Relaxed structures: CrPd6In

A uniaxial stress strained CrPd6In along [100]. Positive strain is tensile. The atoms and the rest of the lattice relaxed, so that the only stress is the imposed one.

CrPd6In (P4/mmm), spin-polarized, relaxed in PBEsol (VASP):
{"group": "P4/mmm", "cell": {"a": 3.9, "c": 7.829}, "sites": [["Cr", "1a", 0, 0, 0], ["In", "1b", 0, 0, 0.5], ["Pd", "1c", 0.5, 0.5, 0], ["Pd", "1d", 0.5, 0.5, 0.5], ["Pd", "4i", 0, 0.5, 0.2386]]}

CrPd6In (P4/mmm), +0.5% uniaxial strain along [100], spin-polarized, relaxed in PBEsol (VASP):
{"group": "Pmmm", "cell": {"a": 3.891, "b": 3.92, "c": 7.816}, "sites": [["Cr", "1a", 0, 0, 0], ["In", "1c", 0, 0, 0.5], ["Pd", "1f", 0.5, 0.5, 0], ["Pd", "1h", 0.5, 0.5, 0.5], ["Pd", "2r", 0, 0.5, 0.2389], ["Pd", "2s", 0.5, 0, 0.2383]]}

CrPd6In (P4/mmm), +1% uniaxial strain along [100], spin-polarized, relaxed in PBEsol (VASP):
{"group": "Pmmm", "cell": {"a": 3.881, "b": 3.939, "c": 7.803}, "sites": [["Cr", "1a", 0, 0, 0], ["In", "1c", 0, 0, 0.5], ["Pd", "1f", 0.5, 0.5, 0], ["Pd", "1h", 0.5, 0.5, 0.5], ["Pd", "2r", 0, 0.5, 0.2391], ["Pd", "2s", 0.5, 0, 0.2381]]}

CrPd6In (P4/mmm), +1.5% uniaxial strain along [100], spin-polarized, relaxed in PBEsol (VASP):
{"group": "Pmmm", "cell": {"a": 3.872, "b": 3.959, "c": 7.79}, "sites": [["Cr", "1a", 0, 0, 0], ["In", "1c", 0, 0, 0.5], ["Pd", "1f", 0.5, 0.5, 0], ["Pd", "1h", 0.5, 0.5, 0.5], ["Pd", "2r", 0, 0.5, 0.2394], ["Pd", "2s", 0.5, 0, 0.2379]]}

CrPd6In (P4/mmm), +1.5% uniaxial strain along [100], other dimensions held, spin-polarized, relaxed in PBEsol (VASP):
{"group": "Pmmm", "cell": {"a": 3.9, "b": 3.959, "c": 7.829}, "sites": [["Cr", "1a", 0, 0, 0], ["In", "1c", 0, 0, 0.5], ["Pd", "1f", 0.5, 0.5, 0], ["Pd", "1h", 0.5, 0.5, 0.5], ["Pd", "2r", 0, 0.5, 0.2391], ["Pd", "2s", 0.5, 0, 0.238]]}
